Zn3In2Si3N8 (Pm)

The starting structure is that of InGa3N4 (P3m1), with Ga replaced by equal parts of Zn and Si in one ordered arrangement.

How was it computed?
Structure relaxed by PBEsol in the program VASP. Also run on that structure: the hybrid HSE06@PBE (GPAW). Relaxed separately: the machine-learned potential PET-OMAD-S.

Computing times, on virtual CPUs of a shared server
Method | k-points | One run
PBEsol (VASP) | 5×8×3 | not given
HSE06@PBE (GPAW) | 3×5×2 | 5.2 min on 6 CPUs
PET-OMAD-S | n/a | under 1 s on 1 CPU
One run is the wall time to compute the 16-atom cell from scratch, at fixed geometry with those k-points, plus any analysis of its bands, orbitals and charges, which differs between methods.

What does the calculation predict?
Property | PBEsol | HSE06@PBE | PET-OMAD-S
Band gap (eV) | 0.66 | 2.00 | n/a
Formation energy (eV/atom) | −0.495 | n/a | −0.499
Volume per atom (Å³) | 11.55 | n/a | 11.56
Bulk modulus (GPa) | n/a | n/a | 167

In PBEsol the gap is direct; the valence edge is mainly N p and Zn d. In GPAW, PBEsol gives a formation energy of −0.454 eV/atom.

What is known of its stability?
At 0 K, PET-OMAD-S finds no imaginary vibration in a supercell of 32 atoms.

Where are the atoms?
Monoclinic, Pm (No. 6), with a = 5.652 Å, b = 3.129 Å, c = 10.466 Å, β = 92.6°
N 1b (0.182, 1/2, 0.0931), 1b (0.193, 1/2, 0.5507), 1a (0.036, 0, 0.3007), 1a (0.967, 0, 0.7956), 1a (0.667, 0, 0.0786), 1a (0.636, 0, 0.5622), 1b (0.473, 1/2, 0.3344), 1b (0.533, 1/2, 0.7839)
Si 1b (0.180, 1/2, 0.2614), 1a (0.674, 0, 0.7363), 1b (0.475, 1/2, 0.5017)
Zn 1b (0.156, 1/2, 0.7333), 1a (0.006, 0, 0.4938), 1a (0.670, 0, 0.2644)
In 1a (0.992, 0, 0.0015), 1b (0.494, 1/2, 0.9921)